Computed properties of CdHg2Se3 (Cm)

CdHg2Se3 was modelled from CdHg2Te3 (Cm; itself made from HgTe by substitution) by replacing Te by Se.

The geometry is from PBEsol (GPAW, 550 eV cutoff) under symmetry constraints. Single-point runs followed with the hybrid HSE06 (VASP). Values from the machine-learned potential PET-OMAD-S follow a separate relaxation.

Computing times, on virtual CPUs of a shared server
Method | k-points | One run
PBEsol (GPAW) | 4×4×4 | 3.2 min on 8 CPUs
r2SCAN (VASP) | 4×4×4 | not given
HSE06 (VASP) | 2×2×2 | not given
PET-OMAD-S | n/a | under 1 s on 1 CPU
One run is the wall time to compute the 12-atom cell from scratch, at fixed geometry with those k-points, plus any analysis of its bands, orbitals and charges, which differs between methods.

Spin-orbit coupling is left out of the properties listed below, though the crystal holds Hg.

The crystal is monoclinic (Cm). Its primitive cell in extended XYZ format, in Å:
12
Lattice="3.7511 -6.4965 -0.0002 3.7511 6.4965 -0.0002 -2.5011 0 7.069" pbc="T T T"
Cd 1.249 2.164 7.062
Cd 1.249 -2.164 7.062
Se -0.004 0 2.657
Se 3.753 2.162 2.628
Se 2.509 4.313 6.2
Se 3.753 -2.162 2.628
Se 2.482 0 6.198
Se 2.509 -4.313 6.2
Hg 5.001 0 7.066
Hg 2.499 4.322 3.539
Hg 2.504 0 3.538
Hg 2.499 -4.322 3.539

Cd has 4 Se at 2.64 Å; Hg has 4 Se at 2.66 to 2.67 Å.

Method | Band gap (eV) | Formation energy (eV/atom) | Volume per atom (Å³) | Bulk modulus (GPa)
PBEsol | 0.00 | −0.340 | 28.71 | n/a
HSE06 | 0.38 | n/a | n/a | n/a
PET-OMAD-S | n/a | −0.319 | 28.59 | 50

It has no band gap in PBEsol.

At 0 K, PET-OMAD-S finds no imaginary vibration at the zone centre.